Trigonal BaSc2Si2O8 from first principles

This crystal was modelled from BaAl2Si2O8 (P-3) by replacing Al by Sc.

How was it computed?
Structure relaxed by PBEsol in the program Quantum ESPRESSO. Relaxed separately: the machine-learned potential SevenNet-l3i5.

Computing times, on virtual CPUs of a shared server
Method | k-points | One run
PBEsol (Quantum ESPRESSO) | 5×5×3 | 2.7 min on 4 CPUs
SevenNet-l3i5 | n/a | under 1 s on 1 CPU
One run is the wall time to compute the 13-atom cell from scratch, at fixed geometry with those k-points, plus any analysis of its bands, orbitals and charges, which differs between methods.

In PBEsol, the valence edge lies off the points of symmetry and was only roughly located, which at times puts the hole mass 10% or more off.

Where are the atoms?
The crystal is trigonal (P-3). Its primitive cell in extended XYZ format, in Å:
13
Lattice="5.4885 0 0 -2.7443 -4.7532 0 0 0 -8.1923" pbc="T T T"
O 0 -3.169 -4.394
O 2.744 -1.584 -3.798
O 3.271 -0.129 -1.624
O 3.741 -2.768 -1.624
O 1.221 -1.856 -1.624
O -0.526 -4.624 -6.568
O -0.997 -1.985 -6.568
O 1.524 -2.897 -6.568
Sc 0 -3.169 -2.476
Sc 2.744 -1.584 -5.717
Si 0 -3.169 -6.011
Si 2.744 -1.584 -2.181
Ba 0 0 0

Ba has 6 O at 2.75 Å; Sc has 4 O at 1.92 to 1.98 Å; Si has 4 O at 1.62 to 1.64 Å.

What does the calculation predict?
Property | PBEsol | SevenNet-l3i5
Band gap (eV) | 4.58 | n/a
Formation energy (eV/atom) | −3.187 | −3.123
Volume per atom (Å³) | 16.44 | 17.09
Bulk modulus (GPa) | n/a | 65
Harmonic-mean electron mass (m_e) | 0.542 | n/a
Harmonic-mean hole mass (m_e) | 5.67 | n/a

In PBEsol the gap is indirect; the valence edge is mainly O p.

What is known of its stability?
At 0 K, SevenNet-l3i5 finds no imaginary vibration in a supercell of 52 atoms.